Relaxed structures: CsZnTlF4

In CsZnTlF4, every F atom was replaced by H or Cl. Each began in the structure of CsZnTlF4, and the atoms and the lattice relaxed within its symmetry.

CsZnTlF4 (I4mm), relaxed in HSE06 (our DFT code):
{"group": "I4mm", "cell": {"a": 4.224, "c": 14.834}, "sites": [["Cs", "2a", 0, 0, 0.9964], ["F", "2a", 0, 0, 0.204], ["F", "2a", 0, 0, 0.4699], ["F", "4b", 0, 0.5, 0.3342], ["Tl", "2a", 0, 0, 0.7103], ["Zn", "2a", 0, 0, 0.3377]]}

CsZnTlF4 (I4mm), relaxed in WC (Quantum ESPRESSO):
{"group": "I4mm", "cell": {"a": 4.175, "c": 14.408}, "sites": [["Cs", "2a", 0, 0, 0.9959], ["F", "2a", 0, 0, 0.2005], ["F", "2a", 0, 0, 0.4745], ["F", "4b", 0, 0.5, 0.3345], ["Tl", "2a", 0, 0, 0.7086], ["Zn", "2a", 0, 0, 0.3382]]}

CsZnTlF4 (I4mm), relaxed in rMS-RPBEl (VASP):
{"group": "I4mm", "cell": {"a": 4.323, "c": 15.413}, "sites": [["Cs", "2a", 0, 0, 0.9948], ["F", "2a", 0, 0, 0.2065], ["F", "2a", 0, 0, 0.4646], ["F", "4b", 0, 0.5, 0.3337], ["Tl", "2a", 0, 0, 0.7174], ["Zn", "2a", 0, 0, 0.3361]]}

CsZnTlF4 (I4mm), relaxed in LDA (SIESTA):
{"group": "I4mm", "cell": {"a": 4.088, "c": 13.935}, "sites": [["Cs", "2a", 0, 0, 0.9951], ["F", "2a", 0, 0, 0.1982], ["F", "2a", 0, 0, 0.4803], ["F", "4b", 0, 0.5, 0.3351], ["Tl", "2a", 0, 0, 0.7033], ["Zn", "2a", 0, 0, 0.3397]]}

CsZnTlH4 (I4mm), unstable to distortion according to a learned potential, relaxed in PBEsol (our DFT code):
{"group": "I4mm", "cell": {"a": 4.049, "c": 13.963}, "sites": [["Cs", "2a", 0, 0, 0.9958], ["H", "2a", 0, 0, 0.2143], ["H", "2a", 0, 0, 0.4507], ["H", "4b", 0, 0.5, 0.3334], ["Tl", "2a", 0, 0, 0.7262], ["Zn", "2a", 0, 0, 0.3331]]}

CsZnTlH4 (I4mm), unstable to distortion according to a learned potential, relaxed in r2SCAN (our DFT code):
{"group": "I4mm", "cell": {"a": 4.124, "c": 14.163}, "sites": [["Cs", "2a", 0, 0, 0.9976], ["H", "2a", 0, 0, 0.2166], ["H", "2a", 0, 0, 0.4484], ["H", "4b", 0, 0.5, 0.3319], ["Tl", "2a", 0, 0, 0.7275], ["Zn", "2a", 0, 0, 0.3328]]}

CsZnTlH4 (I4mm), unstable to distortion according to a learned potential, relaxed in WC (Quantum ESPRESSO):
{"group": "I4mm", "cell": {"a": 4.037, "c": 13.883}, "sites": [["Cs", "2a", 0, 0, 0.9961], ["H", "2a", 0, 0, 0.2138], ["H", "2a", 0, 0, 0.4514], ["H", "4b", 0, 0.5, 0.3335], ["Tl", "2a", 0, 0, 0.7251], ["Zn", "2a", 0, 0, 0.3333]]}

CsZnTlCl4 (I4mm), unstable to distortion according to a learned potential, relaxed in PBEsol (our DFT code):
{"group": "I4mm", "cell": {"a": 4.996, "c": 16.107}, "sites": [["Cl", "2a", 0, 0, 0.1931], ["Cl", "2a", 0, 0, 0.4857], ["Cl", "4b", 0, 0.5, 0.3351], ["Cs", "2a", 0, 0, 0.9863], ["Tl", "2a", 0, 0, 0.712], ["Zn", "2a", 0, 0, 0.3394]]}

CsZnTlCl4 (I4mm), unstable to distortion according to a learned potential, relaxed in r2SCAN (our DFT code):
{"group": "I4mm", "cell": {"a": 5.056, "c": 16.373}, "sites": [["Cl", "2a", 0, 0, 0.1943], ["Cl", "2a", 0, 0, 0.4839], ["Cl", "4b", 0, 0.5, 0.3353], ["Cs", "2a", 0, 0, 0.987], ["Tl", "2a", 0, 0, 0.7119], ["Zn", "2a", 0, 0, 0.339]]}

CsZnTlCl4 (I4mm), unstable to distortion according to a learned potential, relaxed in WC (Quantum ESPRESSO):
{"group": "I4mm", "cell": {"a": 4.995, "c": 16.098}, "sites": [["Cl", "2a", 0, 0, 0.1929], ["Cl", "2a", 0, 0, 0.4858], ["Cl", "4b", 0, 0.5, 0.3352], ["Cs", "2a", 0, 0, 0.9859], ["Tl", "2a", 0, 0, 0.7125], ["Zn", "2a", 0, 0, 0.3394]]}

CsZnTlCl4 (I4mm), unstable to distortion according to a learned potential, relaxed in r2SCAN+SOC (our DFT code):
{"group": "I4mm", "cell": {"a": 5.056, "c": 16.374}, "sites": [["Cl", "2a", 0, 0, 0.1943], ["Cl", "2a", 0, 0, 0.4835], ["Cl", "4b", 0, 0.5, 0.3351], ["Cs", "2a", 0, 0, 0.9872], ["Tl", "2a", 0, 0, 0.7126], ["Zn", "2a", 0, 0, 0.3389]]}

CsZnTlCl4 (I4mm), unstable to distortion according to a learned potential, relaxed in rMS-RPBEl (VASP):
{"group": "I4mm", "cell": {"a": 5.316, "c": 17.211}, "sites": [["Cl", "2a", 0, 0, 0.1999], ["Cl", "2a", 0, 0, 0.471], ["Cl", "4b", 0, 0.5, 0.3343], ["Cs", "2a", 0, 0, 0.9851], ["Tl", "2a", 0, 0, 0.727], ["Zn", "2a", 0, 0, 0.3351]]}

CsZnTlCl4 (I4mm), unstable to distortion according to a learned potential, relaxed in LDA (SIESTA):
{"group": "I4mm", "cell": {"a": 4.881, "c": 15.733}, "sites": [["Cl", "2a", 0, 0, 0.1908], ["Cl", "2a", 0, 0, 0.4932], ["Cl", "4b", 0, 0.5, 0.3353], ["Cs", "2a", 0, 0, 0.9854], ["Tl", "2a", 0, 0, 0.7046], ["Zn", "2a", 0, 0, 0.3422]]}
